Relaxed structures: SiO2

A uniaxial stress strained SiO2 along [100]. Positive strain is tensile. The atoms and the rest of the lattice relaxed, so that the only stress is the imposed one.

SiO2 (Ima2), -0.75% uniaxial strain along [100], relaxed in PBEsol (VASP):
{"group": "Ima2", "cell": {"a": 9.756, "b": 8.689, "c": 5.157}, "sites": [["O", "4a", 0, 0, 0.0573], ["O", "4b", 0.25, 0.1076, 0.0194], ["O", "8c", 0.0518, 0.217, 0.714], ["Si", "8c", 0.0889, 0.1523, 0.0003]]}

SiO2 (Ima2), +0.75% uniaxial strain along [100], relaxed in PBEsol (VASP):
{"group": "Ima2", "cell": {"a": 9.903, "b": 8.59, "c": 5.141}, "sites": [["O", "4a", 0, 0, 0.0592], ["O", "4b", 0.25, 0.0988, 0.0227], ["O", "8c", 0.0592, 0.2147, 0.7113], ["Si", "8c", 0.0925, 0.15, 0.0004]]}

SiO2 (Ima2), +1.5% uniaxial strain along [100], relaxed in PBEsol (VASP) (doubtful):
{"group": "Ima2", "cell": {"a": 9.977, "b": 8.538, "c": 5.135}, "sites": [["O", "4a", 0, 0, 0.0595], ["O", "4b", 0.25, 0.0942, 0.0242], ["O", "8c", 0.063, 0.2139, 0.7104], ["Si", "8c", 0.0944, 0.1487, 0.0005]]}

SiO2 (Ima2), +1.5% uniaxial strain along [100], other dimensions held, relaxed in PBEsol (VASP):
{"group": "Ima2", "cell": {"a": 9.977, "b": 8.639, "c": 5.147}, "sites": [["O", "4a", 0, 0, 0.052], ["O", "4b", 0.25, 0.0956, 0.0214], ["O", "8c", 0.062, 0.2185, 0.7152], ["Si", "8c", 0.0939, 0.1488, 0.0008]]}
